Relaxed structures: CaGeF4

In CaGeF4, every Ge atom was replaced by Sr, Cd or Sn. Each began in the structure of CaGeF4, and the atoms and the lattice relaxed within its symmetry.

CaGeF4 (P4/nmm), unstable to distortion according to a learned potential, relaxed in PBE+D3(BJ) (Quantum ESPRESSO):
{"group": "P4/nmm", "origin": 2, "cell": {"a": 4.131, "c": 9.693}, "sites": [["Ca", "2c", 0.25, 0.25, 0.6195], ["F", "2b", 0.25, 0.75, 0.5], ["F", "2c", 0.25, 0.25, 0.3305], ["F", "4f", 0.25, 0.75, 0.191], ["Ge", "2c", 0.25, 0.25, 0.1351]]}

CaSrF4 (P4/nmm), unstable to distortion according to a learned potential, relaxed in PBE+D3(BJ) (Quantum ESPRESSO):
{"group": "P4/nmm", "origin": 2, "cell": {"a": 4.569, "c": 9.323}, "sites": [["Ca", "2c", 0.25, 0.25, 0.5808], ["F", "2b", 0.25, 0.75, 0.5], ["F", "2c", 0.25, 0.25, 0.3509], ["F", "4f", 0.25, 0.75, 0.1481], ["Sr", "2c", 0.25, 0.25, 0.1025]]}

CaSnF4 (P4/nmm), held on the lattice of CaGeF4, relaxed in PBE+D3(BJ) (Quantum ESPRESSO):
{"group": "P4/nmm", "origin": 2, "cell": {"a": 4.13, "c": 9.694}, "sites": [["Ca", "2c", 0.25, 0.25, 0.6093], ["F", "2b", 0.25, 0.75, 0.5], ["F", "2c", 0.25, 0.25, 0.3383], ["F", "4f", 0.25, 0.75, 0.1988], ["Sn", "2c", 0.25, 0.25, 0.1198]]}
